Relaxed structures: InCrGaF6

One point defect at a time was put into InCrGaF6: F vacancy (site 1 of 3); F vacancy (site 3 of 3); H interstitial. The perfect cell has 27 atoms. Its lattice was held, and the atoms relaxed.

InCrGaF6 (C2), spin-polarized, relaxed in PBEsol:
{"group": "C2", "cell": {"a": 5.638, "b": 9.015, "c": 5.831, "beta": 91.86}, "sites": [["Cr", "2b", 0, 0.6619, 0.5], ["F", "4c", 0.1226, 0.4908, 0.6788], ["F", "4c", 0.1396, 0.1903, 0.7091], ["F", "4c", 0.2021, 0.8132, 0.6581], ["Ga", "2b", 0, 0.3231, 0.5], ["In", "2a", 0, 0.999, 0]]}

InCrGaF6 (C2), spin-polarized, relaxed in r2SCAN:
{"group": "C2", "cell": {"a": 5.634, "b": 9.011, "c": 5.88, "beta": 91.54}, "sites": [["Cr", "2b", 0, 0.6625, 0.5], ["F", "4c", 0.1218, 0.4891, 0.678], ["F", "4c", 0.1385, 0.1893, 0.7038], ["F", "4c", 0.2052, 0.8144, 0.657], ["Ga", "2b", 0, 0.3239, 0.5], ["In", "2a", 0, 0.0008, 0]]}

A neutral F vacancy (site 1 of 3) in InCrGaF6 (C2), 27-atom cell, spin-polarized, relaxed in HSE06:
26
Lattice="2.9351 4.5618 -6.0172 2.9351 -4.5618 -6.0172 -5.5446 0 -6.0037" pbc="T T T"
In 0.335 -0.053 -17.914
F -1.157 2.554 -14.306
In 0.22 0.511 -11.649
F -0.54 -3.971 -10.899
F -3.159 -2.574 -10.671
F 2.375 2.456 -10.446
F -0.77 -1.368 -10.052
F 1.961 -3.045 -9.998
F -3.289 0.042 -10.035
F -0.661 2.191 -10.008
F 2.124 -0.358 -9.883
F 4.496 -1.765 -9.637
Cr 0.115 -3.202 -9.34
Ga -2.529 -1.557 -9.272
Cr 2.966 1.294 -9.022
Ga 2.804 -1.768 -8.768
Cr -2.679 1.483 -8.78
Ga 0.01 3.386 -8.676
F -1.596 -3.04 -8.445
F 1.062 -2.125 -7.959
F -1.99 -0.247 -7.973
F 1.147 2.153 -7.906
F 3.585 -3.019 -7.656
F 3.279 -0.238 -7.728
F -1.625 2.813 -7.727
In 0.173 -0.336 -5.854

A neutral F vacancy (site 1 of 3) in InCrGaF6 (C2), 27-atom cell, spin-polarized, relaxed in PBEsol:
26
Lattice="2.9638 4.5077 -5.8512 2.9638 -4.5077 -5.8512 -5.4931 0 -5.7863" pbc="T T T"
F -1.076 2.536 -13.8
In -2.572 4.404 -11.524
In 0.264 0.485 -11.334
F -0.501 -3.956 -10.586
F -3.152 -2.557 -10.364
F 2.434 2.473 -10.113
F 2.003 -3.001 -9.752
F -0.721 -1.353 -9.781
F -3.262 0.062 -9.728
F -0.603 2.141 -9.743
F 2.171 -0.307 -9.606
F 4.565 -1.721 -9.394
Cr 0.175 -3.166 -9.053
Ga -2.476 -1.546 -8.979
Cr 3.025 1.293 -8.746
Ga 2.865 -1.745 -8.508
Cr -2.605 1.475 -8.504
Ga 0.111 3.338 -8.405
F -1.534 -3.021 -8.14
F 1.116 -2.08 -7.684
F -1.905 -0.214 -7.693
F 1.24 2.041 -7.647
F 3.358 -0.207 -7.46
F 3.648 -3.012 -7.416
F -1.577 2.765 -7.444
In 0.21 -0.286 -5.726

A neutral F vacancy (site 1 of 3) in InCrGaF6 (C2), 27-atom cell, spin-polarized, relaxed in r2SCAN:
26
Lattice="2.9453 4.5056 -5.8927 2.9453 -4.5056 -5.8927 -5.5051 0 -5.8508" pbc="T T T"
In 0.349 -0.062 -17.503
F -1.096 2.535 -13.989
In 0.276 0.532 -11.387
F -0.514 -3.916 -10.742
F -3.115 -2.479 -10.534
F 2.4 2.431 -10.221
F -0.713 -1.331 -9.856
F 1.996 -3.01 -9.806
F -3.268 0.08 -9.81
F -0.625 2.138 -9.787
F 2.097 -0.346 -9.64
F 4.508 -1.706 -9.393
Cr 0.144 -3.173 -9.167
Ga -2.486 -1.524 -9.092
Cr 2.994 1.27 -8.807
Ga 2.811 -1.759 -8.543
Cr -2.631 1.485 -8.542
Ga 0.075 3.338 -8.467
F -1.588 -3.038 -8.306
F -1.924 -0.247 -7.775
F 1.069 -2.13 -7.747
F 1.191 2.063 -7.726
F 3.594 -3.032 -7.459
F 3.275 -0.241 -7.487
F -1.555 2.779 -7.491
In 0.22 -0.322 -5.748

A neutral F vacancy (site 3 of 3) in InCrGaF6 (C2), 27-atom cell, spin-polarized, relaxed in HSE06:
26
Lattice="2.9351 4.5618 -6.0172 2.9351 -4.5618 -6.0172 -5.5446 0 -6.0037" pbc="T T T"
F -1.121 -2.692 -14.122
F 3.483 -0.152 -13.839
In 0.188 0.063 -12.06
In -2.367 -4.391 -11.827
F -1.255 1.387 -10.702
F -3.417 -2.819 -10.18
F -3.396 -0.106 -10.127
F -3.516 3.022 -10.142
F -0.755 -4.47 -10.009
F 2.356 -0.134 -10.045
F -0.942 -1.681 -9.882
F 1.374 2.603 -9.699
Cr -2.461 1.59 -9.278
Ga 3.221 -1.593 -9.144
Cr 0.146 -3.116 -8.95
Ga -2.707 -1.531 -9.039
Cr 2.859 1.483 -8.961
Ga -0.207 2.796 -8.559
F -4.444 -1.651 -8.165
F -1.966 0.077 -8.171
F 1.638 -1.954 -8.138
F 3.774 -0.096 -8.064
F -1.973 -2.612 -7.726
F 0.838 1.662 -7.384
In 0.119 -0.129 -5.905
F -0.331 1.717 -4.324

A neutral F vacancy (site 3 of 3) in InCrGaF6 (C2), 27-atom cell, spin-polarized, relaxed in PBEsol:
26
Lattice="2.9638 4.5077 -5.8512 2.9638 -4.5077 -5.8512 -5.4931 0 -5.7863" pbc="T T T"
F -1.022 -2.656 -13.642
F 3.652 -0.119 -13.382
In 0.267 0.014 -11.719
In -2.316 -4.353 -11.517
F -1.177 1.375 -10.37
F -3.345 -2.782 -9.923
F -3.329 -0.075 -9.822
F 2.343 -0.112 -9.787
F -0.722 -4.415 -9.627
F -0.849 -1.666 -9.554
F 1.44 2.611 -9.468
Cr -2.399 1.579 -8.968
Ga 3.259 -1.574 -8.906
Ga -2.651 -1.528 -8.74
Cr 2.853 1.48 -8.705
Cr 0.218 -3.08 -8.634
Ga -0.167 2.769 -8.286
F -4.417 -1.62 -7.881
F 3.828 -0.047 -7.852
F -1.899 0.082 -7.855
F 1.692 -1.922 -7.845
F -1.948 -2.608 -7.401
F 0.965 1.596 -7.174
In 0.168 -0.194 -5.75
F -0.34 1.68 -4.237
F 2.043 2.989 -4.07

A neutral F vacancy (site 3 of 3) in InCrGaF6 (C2), 27-atom cell, spin-polarized, relaxed in r2SCAN:
26
Lattice="2.9453 4.5056 -5.8927 2.9453 -4.5056 -5.8927 -5.5051 0 -5.8508" pbc="T T T"
F -1.047 -2.654 -13.804
F 3.552 -0.147 -13.473
In 0.23 0.018 -11.836
In -2.313 -4.322 -11.568
F -1.197 1.367 -10.51
F -3.378 -2.805 -9.969
F -3.344 -0.088 -9.939
F 2.352 -0.126 -9.862
F -0.791 -4.416 -9.695
F -0.907 -1.661 -9.642
F 1.359 2.595 -9.492
Cr -2.402 1.577 -9.082
Ga 3.257 -1.567 -8.981
Ga -2.679 -1.519 -8.825
Cr 2.845 1.487 -8.78
Cr 0.179 -3.073 -8.7
Ga -0.198 2.759 -8.315
F -4.424 -1.591 -7.981
F -1.934 0.068 -7.957
F 1.695 -1.925 -7.947
F 3.82 -0.06 -7.912
F -1.985 -2.617 -7.5
F 0.902 1.617 -7.173
In 0.158 -0.17 -5.768
F -0.291 1.674 -4.276
F 2.048 3.011 -4.105

A neutral H interstitial in InCrGaF6 (C2), 27-atom cell, spin-polarized, relaxed in HSE06:
28
Lattice="2.9351 4.5618 -6.0172 2.9351 -4.5618 -6.0172 -5.5446 0 -6.0037" pbc="T T T"
F -0.828 -1.789 -15.524
F 3.663 -0.105 -14.098
F -1.616 0.425 -13.714
In 0.199 0.174 -12.264
F -1.128 -1.857 -10.333
F -0.55 4.338 -10.186
F -3.244 0.119 -10.088
F -1.031 1.787 -10.082
F 1.676 2.683 -10.047
F 2.287 -2.938 -9.939
F 2.47 -0.165 -9.781
Cr 0.053 -3.119 -9.267
Ga -2.688 -1.554 -9.281
Cr 3.027 1.576 -8.969
Ga 0.109 2.943 -9.027
Cr -2.554 1.445 -8.873
Ga 2.853 -1.655 -8.763
F 0.788 -1.63 -8.257
F -4.326 -1.458 -8.275
F -1.66 -0.165 -8.288
F -2.009 -2.819 -8.107
F 0.844 1.701 -7.867
F -1.534 2.804 -7.939
F -3.649 1.129 -7.436
H 3.048 -1.926 -7.273
In 0.122 -0.162 -6.229
F 1.894 -2.59 -4.47
In 0.063 0.078 -0.137

A neutral H interstitial in InCrGaF6 (C2), 27-atom cell, spin-polarized, relaxed in PBEsol:
28
Lattice="2.9638 4.5077 -5.8512 2.9638 -4.5077 -5.8512 -5.4931 0 -5.7863" pbc="T T T"
F -0.68 -1.74 -15.036
F 3.842 0.014 -13.738
F 0.988 1.627 -13.645
In 0.213 0.052 -11.816
F -1.107 -1.818 -10.029
F -0.939 1.736 -9.754
F 1.763 2.68 -9.816
F 2.515 -0.129 -9.699
F -3.242 0.132 -9.663
Cr 0.109 -3.033 -9.03
Ga -2.655 -1.557 -8.898
Cr 3.047 1.509 -8.754
Ga 0.203 2.947 -8.751
Ga 2.895 -1.616 -8.596
Cr -2.449 1.451 -8.496
F 0.868 -1.508 -8.135
F -4.317 -1.531 -7.875
F -1.597 -0.2 -7.919
F 3.765 0.188 -7.553
F 0.986 1.76 -7.56
F -1.404 2.841 -7.613
H 3.012 -2.294 -7.212
F -3.457 1.206 -6.985
In 3.002 -4.348 -5.993
In 0.212 -0.038 -5.865
F 1.859 -2.528 -4.366
F -3.475 -0.189 -4.054
F -0.627 1.685 -4.068

A neutral H interstitial in InCrGaF6 (C2), 27-atom cell, spin-polarized, relaxed in r2SCAN:
28
Lattice="2.9453 4.5056 -5.8927 2.9453 -4.5056 -5.8927 -5.5051 0 -5.8508" pbc="T T T"
F -0.805 -1.71 -15.152
F 3.678 -0.11 -13.772
F -1.499 0.456 -13.359
In 0.344 0.206 -11.978
F -1.086 -1.824 -10.185
F -3.213 0.124 -9.933
F -1.021 1.775 -9.911
F 1.706 2.637 -9.842
F 2.47 -0.174 -9.514
Cr 0.116 -3.063 -9.117
Ga -2.639 -1.544 -9.131
Cr 3.06 1.565 -8.759
Ga 0.129 2.896 -8.839
Cr -2.54 1.439 -8.693
Ga 2.892 -1.63 -8.451
F 0.788 -1.589 -8.052
F -4.258 -1.416 -8.099
F -1.626 -0.168 -8.12
F -1.945 -2.813 -7.966
F 0.827 1.615 -7.694
F -1.514 2.788 -7.748
F -3.654 1.113 -7.264
H 3.036 -1.819 -6.951
In 0.084 -0.175 -6.104
F 1.892 -2.599 -4.444
F -3.434 -0.215 -4.139
F -0.583 1.521 -3.67
In 0.059 0.018 -0.14
